Tetragonal SrPdCl4 from first principles

This crystal was derived from SrCuF4 (I4/mcm) by replacing F by Cl, then replacing Cu by Pd.

Our DFT code relaxed the cell in HSE06, with our DFT code's soft PAW datasets, plane waves to 420 eV, Gaussian smearing of 0.02 eV. A copy was also relaxed with r2SCAN (our DFT code) and the machine-learned potential PET-OMat-S+D3(BJ).

Computing times, on virtual CPUs of a shared AMD EPYC server
Method | k-points | One run
HSE06 (our DFT code) | 5×5×5 | 49 s on 6 CPUs
r2SCAN (our DFT code) | 5×5×5 | 64 s on 1 CPU
revTPSS (VASP) | 5×5×5 | not given
TM (VASP) | 5×5×5 | not given
HSEsol (our DFT code) | 3×3×3 | 42 s on 2 CPUs
PET-OMat-S+D3(BJ) | n/a | under 1 s on 1 CPU
One run is the wall time to compute the 12-atom cell from scratch, at fixed geometry with those k-points, plus any analysis of its bands, orbitals and charges, which differs between methods. Semilocal runs correct the energies, forces and stresses of HSEsol (our DFT code) for a coarse k-mesh, and a single run's time leaves them out.

The crystal is tetragonal (I4/mcm). Its primitive cell in fractional coordinates:
a, b, c = 8.01, 8.01, 8.01 Å; α, β, γ = 128.03°, 128.03°, 76.58°
Cl 0.7956 0.2956 0.834
Cl 0.2044 0.7044 0.166
Cl 0.2956 0.4616 0.5
Cl 0.7044 0.5384 0.5
Cl 0.4616 0.9616 0.166
Cl 0.5384 0.0384 0.834
Cl 0.9616 0.7956 0.5
Cl 0.0384 0.2044 0.5
Pd 0.5 0 0.5
Pd 0 0.5 0.5
Sr 0.25 0.25 0
Sr 0.75 0.75 0

Sr has 8 Cl at 3.03 Å; Pd has 4 Cl at 2.32 Å.

At 0 K, HSE06 finds no imaginary vibration at the zone centre.

Property | HSE06 | r2SCAN | PET-OMat-S+D3(BJ)
Band gap (eV) | 2.57 | 1.14 | n/a
Formation energy (eV/atom) | −1.659 | −1.737 | −1.720
Volume per atom (Å³) | 25.82 | 25.53 | 25.16
Bulk modulus (GPa) | n/a | n/a | 39
Harmonic-mean electron mass (m_e) | n/a | 0.744 | n/a
Harmonic-mean hole mass (m_e) | n/a | 2.25 | n/a

In HSE06 the gap is indirect. PBEsol+DMFT in the program w2dynamics has no result, as its Monte Carlo chains stayed in different states.